Nb3MoS5Se3 (P3m1)

Nb3MoS5Se3 was modelled from W3MoS5Se3 (P3m1; itself made from WS2 by substitution) by replacing W by Nb.

r2SCAN+D3(BJ): meta-GGA DFT (our DFT code), gave the structure
HSE06+D3(BJ): hybrid DFT (our DFT code), relaxed for itself
rVV10: plane-wave DFT (our DFT code), relaxed for itself

Computing times, on virtual CPUs of a shared AMD EPYC server
Method | k-points | One run
r2SCAN+D3(BJ) (our DFT code) | 11×11×1 | 60 s on 1 CPU
rVV10 (our DFT code) | 11×11×1 | 43 s on 1 CPU
MS-PBEl (VASP) | 11×11×1 | not given
r2SCAN (VASP) | 11×11×1 | not given
HSE06+D3(BJ) (our DFT code) | 10×10×1 | 96 s on 4 CPUs
PBEsol+DMFT (w2dynamics) | 12×12×2 | not given
One run is the wall time to compute the 12-atom cell from scratch, at fixed geometry with those k-points, plus any analysis of its bands, orbitals and charges, which differs between methods. DMFT's k-points and times are for primitive cells, which can have fewer atoms, and one run covers its bands and all the iterations of its loop.

The formation energy's elemental references include the S8 molecule. HSE06+D3(BJ) (our DFT code): In tests on layered crystals, this functional made a layer's own lattice about 1% too small, and put the layers about 3% too close. HSE06+D3(BJ) tends to make a metal's bands too wide and its moments too large, so a GGA is often nearer to measurement. The density of states is a broadened average over interpolated bands, and can be 20% or more from the value at the Fermi level itself.

The crystal is trigonal (P3m1). Its primitive cell in POSCAR format:
Nb3MoS5Se3
1.0
1.6686 0 2.89
1.6686 0 -2.89
0 25.0533 0
S Se Mo Nb
5 3 1 3
Direct
0.3333 0.6667 0.3045
0.6667 0.3333 0.064
0.6667 0.3333 0.184
0.3333 0.6667 0.9437
0.6667 0.3333 0.6913
0.3333 0.6667 0.4342
0.3333 0.6667 0.814
0.6667 0.3333 0.5616
0.3333 0.6667 0.124
0.6667 0.3333 0.3652
0.3333 0.6667 0.6306
0.6667 0.3333 0.883

At 0 K, r2SCAN+D3(BJ) finds no imaginary vibration at the zone centre.

Formation energy (eV/atom): r2SCAN+D3(BJ) gives −1.086, HSE06+D3(BJ) gives −1.070, rVV10 gives −0.954
Volume per atom (Å³): r2SCAN+D3(BJ) gives 20.14, HSE06+D3(BJ) gives 18.67, rVV10 gives 20.83
Bulk modulus (GPa): rVV10 gives 50
Density of states within 0.4 eV of E_F (states/eV per atom): r2SCAN+D3(BJ) gives 0.54, HSE06+D3(BJ) gives 0.45, rVV10 gives 0.57

It has no band gap in r2SCAN+D3(BJ), and the states at the Fermi level are mainly Nb d. It has none in HSE06+D3(BJ) either. The tight-binding model GFN1-xTB disagrees on the density of states within 0.4 eV of E_F, giving 0.79 states/eV per atom. Dynamical mean-field theory (PBEsol+DMFT in w2dynamics; U = 3.2 eV and J = 0.53 eV on Mo d; U = 3 eV and J = 0.48 eV on Nb d; a static U of 3 eV on S p and 3 eV on Se p) describes the paramagnet at 600 K. Such results depend on U and J, and some true Mott insulators stay metals. The paramagnet is a Fermi liquid. It has a mass enhancement of 1.2 and no large unscreened d moment.